Cs4HfSnCl12 (R-3m)

The starting structure is that of Cs2SnI6 (Fm-3m), with half of the Sn replaced by Hf and I replaced by Cl in one ordered arrangement.

The geometry is from PBEsol (VASP, 450 eV cutoff) under symmetry constraints. Single-point runs followed with the hybrid HSE06@PBE (GPAW). Values from the machine-learned potential PET-OMat-S follow a separate relaxation.

Computing times, on virtual CPUs of a shared server
Method | k-points | One run
PBEsol (VASP) | 4×4×4 | not given
HSE06@PBE (GPAW) | 2×2×2 | 4.6 min on 6 CPUs
PET-OMat-S | n/a | under 1 s on 1 CPU
One run is the wall time to compute the 18-atom cell from scratch, at fixed geometry with those k-points, plus any analysis of its bands, orbitals and charges, which differs between methods.

{"space_group": "R-3m (No. 166, hexagonal axes)", "abc_angstrom": [7.311, 7.311, 35.8], "angles": [90, 90, 120], "sites": [["Cl", "18h", 0.3147, 0.1573, 0.0393], ["Cl", "18h", 0.0175, 0.5087, 0.1271], ["Sn", "3b", 0, 0, 0.5], ["Cs", "6c", 0, 0, 0.375], ["Cs", "6c", 0, 0, 0.125], ["Hf", "3a", 0, 0, 0]]}

Property | Method and value
Band gap (eV) | PBEsol gives 2.96, HSE06@PBE gives 4.35
Formation energy (eV/atom) | PBEsol gives −1.843, PET-OMat-S gives −1.977
Volume per atom (Å³) | PBEsol gives 30.69, PET-OMat-S gives 34.53
Bulk modulus (GPa) | PET-OMat-S gives 9
Harmonic-mean electron mass (m_e) | PBEsol gives 0.921
Highest TO phonon at Γ (cm⁻¹) | PET-OMat-S gives 314

In PBEsol the gap is direct; the valence edge is mainly Cl p; the conduction edge is mainly Cl p and Sn s. Local-orbital LDA in the program SIESTA disagrees on the volume per atom, giving 27.43 Å³. mBJ in the program VASP has no result, as it failed a test of convergence.

At 0 K, local-orbital LDA in the program SIESTA finds no imaginary vibration at the zone centre.